Relaxed structures: Mo5Si3

In Mo5Si3, one Mo atom in 20 (15-fold site) was replaced by Cr or Nb. All runs used one cell of 32 atoms, in which the atoms and the lattice relaxed.

Mo5Si3 (P63/mcm), relaxed in PBE (VASP):
{"group": "P6_3/mcm", "cell": {"a": 7.298, "c": 5.072}, "sites": [["Mo", "4d", "1/3", "2/3", 0], ["Mo", "6g", 0, 0.24, 0.25], ["Si", "6g", 0, 0.3944, 0.75]]}

Cr substituting for Mo (15-fold site) in Mo5Si3 (P63/mcm), 1 in 20, spin-polarized, relaxed in PBE (VASP):
{"group": "Amm2", "cell": {"a": 10.137, "b": 12.62, "c": 7.291}, "sites": [["Cr", "2a", 0, 0, 0.7617], ["Mo", "2b", 0.5, 0, 0.7595], ["Mo", "4c", 0.2499, 0, 0.2409], ["Mo", "4d", 0, 0.1183, 0.1201], ["Mo", "4e", 0.5, 0.1197, 0.1197], ["Mo", "8f", 0.1242, 0.1665, 0.5011], ["Mo", "8f", 0.2493, 0.1194, 0.8786], ["Mo", "8f", 0.3749, 0.1675, 0.4993], ["Si", "2a", 0, 0, 0.3972], ["Si", "2b", 0.5, 0, 0.3951], ["Si", "4c", 0.2513, 0, 0.6051], ["Si", "4d", 0, 0.195, 0.8034], ["Si", "4e", 0.5, 0.1968, 0.8022], ["Si", "8f", 0.2492, 0.1969, 0.1969]]}

Nb substituting for Mo (15-fold site) in Mo5Si3 (P63/mcm), 1 in 20, relaxed in PBE (VASP):
{"group": "Amm2", "cell": {"a": 10.154, "b": 12.69, "c": 7.299}, "sites": [["Mo", "2b", 0.5, 0, 0.2401], ["Mo", "4c", 0.2502, 0, 0.7606], ["Mo", "4d", 0, 0.1217, 0.8832], ["Mo", "4e", 0.5, 0.1198, 0.8801], ["Mo", "8f", 0.125, 0.1647, 0.4974], ["Mo", "8f", 0.2517, 0.1211, 0.1206], ["Mo", "8f", 0.3751, 0.167, 0.5003], ["Nb", "2a", 0, 0, 0.2329], ["Si", "2a", 0, 0, 0.6121], ["Si", "2b", 0.5, 0, 0.6057], ["Si", "4c", 0.2542, 0, 0.3942], ["Si", "4d", 0, 0.2022, 0.1971], ["Si", "4e", 0.5, 0.1973, 0.1976], ["Si", "8f", 0.2491, 0.197, 0.8027]]}
